Relaxed structures: MgIn5

Films of MgIn5 with (10-10) faces were cut to different thicknesses. Each has the bulk's composition, and bare surfaces. Indices refer to the conventional cell of the ordered crystal (P-62m). On the hexagonal axes of the simpler crystal in which Mg and In aren't told apart, (10-10) is of the type {11-20}. The in-plane lattice was held at the bulk's, and all atoms relaxed.

The (10-10) surface of MgIn5 (P-62m), 5.0 Å film, relaxed in PBE:
6
Lattice="5.8281 0 0 0 5.401 0 0 0 16.3649" pbc="T T F"
In 1.77 0 6.553
In 0.19 2.7 6.574
In 4.696 0 8.182
Mg 3.039 2.7 8.182
In 1.77 0 9.812
In 0.19 2.7 9.791

The (10-10) surface of MgIn5 (P-62m), 10.1 Å film, relaxed in PBE:
12
Lattice="5.8281 0 0 0 5.401 0 0 0 21.4123" pbc="T T F"
In 1.883 0 6.694
In 0.055 2.7 6.679
In 4.758 0 8.086
Mg 2.951 2.7 8.22
In 0.039 2.7 9.918
In 1.97 0 9.955
In 4.884 0 11.457
In 2.953 2.7 11.494
Mg 0.036 2.7 13.192
In 1.844 0 13.327
In 4.797 0 14.719
In 2.969 2.7 14.733

The (10-10) surface of MgIn5 (P-62m), 15.1 Å film, relaxed in PBE:
18
Lattice="5.8281 0 0 0 5.401 0 0 0 26.4596" pbc="T T F"
In 1.888 0 6.739
In 0.153 2.7 6.903
In 4.758 0 8.171
Mg 3.004 2.7 8.329
In 1.904 0 9.942
In 0.034 2.7 10.069
In 4.849 0 11.566
In 2.9 2.7 11.62
In 1.873 0 13.23
Mg 5.773 2.7 13.23
In 2.9 2.7 14.84
In 4.849 0 14.894
In 0.034 2.7 16.391
In 1.904 0 16.518
Mg 3.004 2.7 18.131
In 4.758 0 18.288
In 0.153 2.7 19.556
In 1.888 0 19.721

The (10-10) surface of MgIn5 (P-62m), 20.2 Å film, relaxed in PBE:
24
Lattice="5.8281 0 0 0 5.401 0 0 0 31.507" pbc="T T F"
In 1.965 0 6.588
In 0.236 2.7 6.878
In 4.814 0 8.094
Mg 3.072 2.7 8.322
In 1.938 0 9.85
In 0.045 2.7 10.071
In 4.848 0 11.519
In 2.891 2.7 11.623
In 1.82 0 13.221
Mg 5.748 2.7 13.289
In 4.772 0 14.891
In 2.819 2.7 14.905
In 1.858 0 16.616
In 5.733 2.7 16.601
Mg 2.834 2.7 18.218
In 4.734 0 18.286
In 5.805 2.7 19.884
In 1.934 0 19.988
In 2.959 2.7 21.436
In 4.852 0 21.657
Mg 0.158 2.7 23.185
In 1.9 0 23.413
In 3.15 2.7 24.629
In 4.879 0 24.919
